MnAlF5 (Cmcm)

The starting structure is Materials Project mp-28850.

VASP relaxed the atoms and the lattice in PBE+U, with PBE PAW potentials (F, Al, Mn_pv), a 520 eV cutoff, Gaussian smearing of 0.05 eV, U = 3.9 eV on Mn d and 5×3×3 k-points along the computed cell's own vectors. r2SCAN was run once at that geometry, with no U, from the same starting spins. The spins are collinear and spin–orbit coupling is left out, so no moment has an orbital part. An atom's moment is the part within a sphere round it, so the atoms' moments needn't add up to the cell's. In a test, such moments on V to Ni lay typically 0.2 to 0.4 μB from measured ordered moments. In a test, a search of spin orders like the one below ended with antiparallel spins for three in four known antiferromagnets, and with parallel ones for seven in eight ferromagnets.

Computing times, on virtual CPUs of a shared server
Method | k-points | Work | Runs | Total CPU time
PBE+U (VASP) | 5×3×3 | 1 cell of 28 atoms, relaxed | 7 | 4.2 h
r2SCAN (VASP) | 5×3×3 | 1 cell of 28 atoms, fixed geometry | 1 | 1.7 h
A total includes any relaxation, mostly from another method's geometry, and further runs for band edges, spin states, other properties or references, whose cells and meshes can differ.

The PBE+U formation energy is against the pure elements, each relaxed by the same method but with no U on Mn. It includes the fitted corrections of Wang et al. (2021) that the Materials Project uses: −0.462 eV for each F and −1.668 eV for each Mn. In a test on known compounds, such values lay typically 0.05 eV per atom from measured enthalpies, and over 0.18 in one case of ten. It doesn't show whether the crystal is stable against other compounds.

The crystal is orthorhombic (Cmcm). Its 28-atom cell in POSCAR format:
MnAlF5
1.0
1.8163 -5.0156 0
7.2653 0 0
0 0 9.6943
F Al Mn
20 4 4
Direct
0.3863 0.1534 0.25
0.6137 0.3466 0.75
0.8525 0.0369 0.6153
0.1475 0.4631 0.3847
0.3393 0.1652 0.8822
0.6607 0.3348 0.1178
0.6607 0.3348 0.3822
0.3393 0.1652 0.6178
0.8525 0.0369 0.8847
0.1475 0.4631 0.1153
0.3863 0.6534 0.25
0.6137 0.8466 0.75
0.8525 0.5369 0.6153
0.1475 0.9631 0.3847
0.3393 0.6652 0.8822
0.6607 0.8348 0.1178
0.6607 0.8348 0.3822
0.3393 0.6652 0.6178
0.8525 0.5369 0.8847
0.1475 0.9631 0.1153
0.4125 0.3969 0.25
0.5875 0.1031 0.75
0.4125 0.8969 0.25
0.5875 0.6031 0.75
0 0.25 0.5
0 0.25 0
0 0.75 0.5
0 0.75 0

Spin moments in μB, in the same order of atoms:
PBE+U: 0.00 0.00 0.00 0.00 −0.02 −0.02 0.02 0.02 0.00 0.00 0.00 0.00 0.00 0.00 0.02 0.02 −0.02 −0.02 0.00 0.00 0.00 0.00 0.00 0.00 4.69 −4.69 −4.69 4.69
r2SCAN: 0.00 0.00 0.00 0.00 −0.03 −0.03 0.03 0.03 0.00 0.00 0.00 0.00 0.00 0.00 0.03 0.03 −0.03 −0.03 0.00 0.00 0.00 0.00 0.00 0.00 4.64 −4.64 −4.64 4.64

Property | Method and value
Net spin moment of the 28-atom cell | PBE+U gives 0.00 μB, r2SCAN gives 0.00 μB
Formation energy | PBE+U gives −3.487 eV/atom
Volume | PBE+U gives 12.62 Å³ per atom

In PBE+U the state given has antiparallel spins that cancel, and a gap at the computed k-points. Its spins started with sizes of 5 μB on Mn. The cell was doubled to hold this order. The crystal was first relaxed from a start with parallel spins, and two other patterns of signs were then tried at that geometry. The lower lay 2 meV per atom of Mn below the first state, so it was relaxed in its turn and is the one given. The first had parallel spins, with a net moment of 20.00 μB for this cell. So small a difference leaves the true order open. The relaxation kept the symmetry of the atoms and their starting spins. Any distortions of under 0.02 Å were then averaged out.

The measured lattice constant a is 3.5837 Å (Ferey et al., 1993), while PBE+U gives 3.633 Å. The measured lattice constant b is 9.854 Å (Ferey et al., 1993), while PBE+U gives 10.031 Å. The measured lattice constant c is 9.537 Å (Ferey et al., 1993), while PBE+U gives 9.694 Å.